Relaxed structures: ScRh6Ga5

Films of ScRh6Ga5 with (010) faces were cut to different thicknesses. Each has the bulk's composition, and bare surfaces. Indices refer to the conventional cell of the ordered crystal (Cmmm). On the cubic axes of the simpler crystal in which Sc and Ga aren't told apart, (010) is of the type {110}. The in-plane lattice was held at the bulk's, and all atoms relaxed.

ScRh6Ga5 (Cmmm), relaxed in PBEsol:
{"group": "Cmmm", "cell": {"a": 4.266, "b": 12.78, "c": 6.06}, "sites": [["Ga", "2d", 0, 0, 0.5], ["Ga", "4i", 0, 0.3365, 0], ["Ga", "4j", 0, 0.3346, 0.5], ["Rh", "4l", 0, 0.5, 0.262], ["Rh", "8n", 0, 0.171, 0.2539], ["Sc", "2a", 0, 0, 0]]}

ScRh6Ga5 (Cmmm), relaxed in r2SCAN+SOC:
{"group": "Cmmm", "cell": {"a": 4.284, "b": 12.832, "c": 6.083}, "sites": [["Ga", "2d", 0, 0, 0.5], ["Ga", "4i", 0, 0.3361, 0], ["Ga", "4j", 0, 0.3347, 0.5], ["Rh", "4l", 0, 0.5, 0.262], ["Rh", "8n", 0, 0.171, 0.2541], ["Sc", "2a", 0, 0, 0]]}

The (010) surface of ScRh6Ga5 (Cmmm), 6.4 Å film, relaxed in r2SCAN:
12
Lattice="6.0828 0 0 0 4.2833 0 0 0 17.3687" pbc="T T F"
Ga 3.041 0 6.426
Ga 0 0 6.534
Rh 1.579 2.142 6.594
Rh 4.504 2.142 6.594
Rh 1.596 0 8.684
Rh 4.487 0 8.684
Sc 0 2.142 8.684
Ga 3.041 2.142 8.684
Ga 0 0 10.835
Rh 1.579 2.142 10.775
Rh 4.504 2.142 10.775
Ga 3.041 0 10.943

The (010) surface of ScRh6Ga5 (Cmmm), 6.4 Å film, relaxed in PBEsol:
12
Lattice="6.0605 0 0 0 4.2663 0 0 0 17.3687" pbc="T T F"
Ga 3.03 0 6.424
Ga 0 0 6.54
Rh 1.572 2.133 6.603
Rh 4.489 2.133 6.603
Rh 1.591 0 8.684
Rh 4.469 0 8.684
Sc 0 2.133 8.684
Ga 3.03 2.133 8.684
Ga 0 0 10.829
Rh 1.572 2.133 10.766
Rh 4.489 2.133 10.766
Ga 3.03 0 10.945

The (010) surface of ScRh6Ga5 (Cmmm), 6.4 Å film, relaxed in r2SCAN+SOC:
12
Lattice="6.0834 0 0 0 4.2839 0 0 0 17.3687" pbc="T T F"
Ga 3.042 0 6.424
Ga 0 0 6.537
Rh 1.58 2.142 6.593
Rh 4.504 2.142 6.593
Rh 1.597 0 8.684
Rh 4.486 0 8.684
Sc 0 2.142 8.684
Ga 3.042 2.142 8.684
Ga 0 0 10.832
Rh 1.58 2.142 10.775
Rh 4.504 2.142 10.775
Ga 3.042 0 10.945

The (010) surface of ScRh6Ga5 (Cmmm), 12.8 Å film, relaxed in r2SCAN:
24
Lattice="6.0828 0 0 0 4.2833 0 0 0 23.7589" pbc="T T F"
Ga 3.041 0 6.343
Ga 0 0 6.499
Rh 1.583 2.142 6.583
Rh 4.5 2.142 6.583
Sc 0 2.142 8.626
Ga 3.041 2.142 8.646
Rh 1.595 0 8.721
Rh 4.488 0 8.721
Ga 0 0 10.762
Ga 3.041 0 10.8
Rh 1.542 2.142 10.875
Rh 4.541 2.142 10.875
Rh 1.542 0 12.883
Rh 4.541 0 12.883
Ga 0 2.142 12.997
Ga 3.041 2.142 12.959
Rh 1.595 2.142 15.038
Rh 4.488 2.142 15.038
Sc 0 0 15.133
Ga 3.041 0 15.113
Rh 1.583 0 17.175
Rh 4.5 0 17.175
Ga 0 2.142 17.26
Ga 3.041 2.142 17.416

The (010) surface of ScRh6Ga5 (Cmmm), 12.8 Å film, relaxed in PBEsol:
24
Lattice="6.0605 0 0 0 4.2663 0 0 0 23.7589" pbc="T T F"
Ga 3.03 0 6.353
Ga 0 0 6.517
Rh 1.577 2.133 6.606
Rh 4.484 2.133 6.606
Sc 0 2.133 8.639
Rh 1.589 0 8.728
Rh 4.471 0 8.728
Ga 3.03 2.133 8.665
Ga 0 0 10.759
Ga 3.03 0 10.803
Rh 1.534 2.133 10.881
Rh 4.526 2.133 10.881
Rh 1.534 0 12.878
Rh 4.526 0 12.878
Ga 0 2.133 13
Ga 3.03 2.133 12.956
Rh 1.589 2.133 15.031
Rh 4.471 2.133 15.031
Sc 0 0 15.12
Ga 3.03 0 15.094
Rh 1.577 0 17.153
Rh 4.484 0 17.153
Ga 0 2.133 17.242
Ga 3.03 2.133 17.406

The (010) surface of ScRh6Ga5 (Cmmm), 12.8 Å film, relaxed in r2SCAN+SOC:
24
Lattice="6.0834 0 0 0 4.2839 0 0 0 23.7589" pbc="T T F"
Ga 3.042 0 6.343
Ga 0 0 6.502
Rh 1.583 2.142 6.582
Rh 4.5 2.142 6.582
Sc 0 2.142 8.627
Ga 3.042 2.142 8.647
Rh 1.595 0 8.72
Rh 4.488 0 8.72
Ga 0 0 10.762
Ga 3.042 0 10.8
Rh 1.542 2.142 10.875
Rh 4.541 2.142 10.875
Rh 1.542 0 12.884
Rh 4.541 0 12.884
Ga 0 2.142 12.997
Ga 3.042 2.142 12.959
Rh 1.595 2.142 15.039
Rh 4.488 2.142 15.039
Sc 0 0 15.132
Ga 3.042 0 15.112
Rh 1.583 0 17.177
Rh 4.5 0 17.177
Ga 0 2.142 17.257
Ga 3.042 2.142 17.416

The (010) surface of ScRh6Ga5 (Cmmm), 19.2 Å film, relaxed in r2SCAN:
36
Lattice="6.0828 0 0 0 4.2833 0 0 0 30.149" pbc="T T F"
Ga 3.041 0 6.314
Ga 0 0 6.481
Rh 1.583 2.142 6.57
Rh 4.5 2.142 6.57
Sc 0 2.142 8.609
Ga 3.041 2.142 8.626
Rh 1.593 0 8.711
Rh 4.489 0 8.711
Ga 0 0 10.738
Ga 3.041 0 10.778
Rh 1.543 2.142 10.878
Rh 4.54 2.142 10.878
Rh 1.546 0 12.897
Rh 4.537 0 12.897
Ga 3.041 2.142 12.946
Ga 0 2.142 12.962
Sc 0 0 15.074
Ga 3.041 0 15.074
Rh 1.592 2.142 15.074
Rh 4.491 2.142 15.074
Ga 0 2.142 17.187
Ga 3.041 2.142 17.203
Rh 1.546 0 17.252
Rh 4.537 0 17.252
Rh 1.543 2.142 19.271
Rh 4.54 2.142 19.271
Ga 0 0 19.411
Ga 3.041 0 19.371
Rh 1.593 0 21.438
Rh 4.489 0 21.438
Sc 0 2.142 21.54
Ga 3.041 2.142 21.523
Rh 1.583 2.142 23.579
Rh 4.5 2.142 23.579
Ga 0 0 23.668
Ga 3.041 0 23.835

The (010) surface of ScRh6Ga5 (Cmmm), 19.2 Å film, relaxed in PBEsol:
36
Lattice="6.0605 0 0 0 4.2663 0 0 0 30.149" pbc="T T F"
Ga 3.03 0 6.338
Ga 0 0 6.511
Rh 1.577 2.133 6.606
Rh 4.484 2.133 6.606
Sc 0 2.133 8.635
Rh 1.588 0 8.731
Rh 4.473 0 8.731
Ga 3.03 2.133 8.658
Ga 0 0 10.749
Ga 3.03 0 10.795
Rh 1.535 2.133 10.895
Rh 4.525 2.133 10.895
Rh 1.538 0 12.905
Rh 4.522 0 12.905
Ga 0 2.133 12.977
Ga 3.03 2.133 12.953
Sc 0 0 15.074
Ga 3.03 0 15.074
Rh 1.586 2.133 15.074
Rh 4.474 2.133 15.074
Rh 1.538 0 17.244
Rh 4.522 0 17.244
Ga 0 2.133 17.172
Ga 3.03 2.133 17.196
Rh 1.535 2.133 19.254
Rh 4.525 2.133 19.254
Ga 0 0 19.4
Ga 3.03 0 19.354
Rh 1.588 0 21.418
Rh 4.473 0 21.418
Sc 0 2.133 21.514
Ga 3.03 2.133 21.491
Rh 1.577 2.133 23.543
Rh 4.484 2.133 23.543
Ga 0 0 23.638
Ga 3.03 0 23.811

The (010) surface of ScRh6Ga5 (Cmmm), 19.2 Å film, relaxed in r2SCAN+SOC:
36
Lattice="6.0834 0 0 0 4.2839 0 0 0 30.149" pbc="T T F"
Ga 3.042 0 6.314
Ga 0 0 6.484
Rh 1.583 2.142 6.569
Rh 4.5 2.142 6.569
Sc 0 2.142 8.61
Ga 3.042 2.142 8.627
Rh 1.594 0 8.711
Rh 4.49 0 8.711
Ga 0 0 10.738
Ga 3.042 0 10.779
Rh 1.543 2.142 10.877
Rh 4.54 2.142 10.877
Rh 1.546 0 12.896
Rh 4.538 0 12.896
Ga 3.042 2.142 12.946
Ga 0 2.142 12.963
Sc 0 0 15.074
Ga 3.042 0 15.074
Rh 1.593 2.142 15.074
Rh 4.491 2.142 15.074
Ga 0 2.142 17.186
Ga 3.042 2.142 17.203
Rh 1.546 0 17.253
Rh 4.538 0 17.253
Rh 1.543 2.142 19.272
Rh 4.54 2.142 19.272
Ga 0 0 19.411
Ga 3.042 0 19.37
Rh 1.594 0 21.438
Rh 4.49 0 21.438
Sc 0 2.142 21.539
Ga 3.042 2.142 21.522
Rh 1.583 2.142 23.58
Rh 4.5 2.142 23.58
Ga 0 0 23.665
Ga 3.042 0 23.835
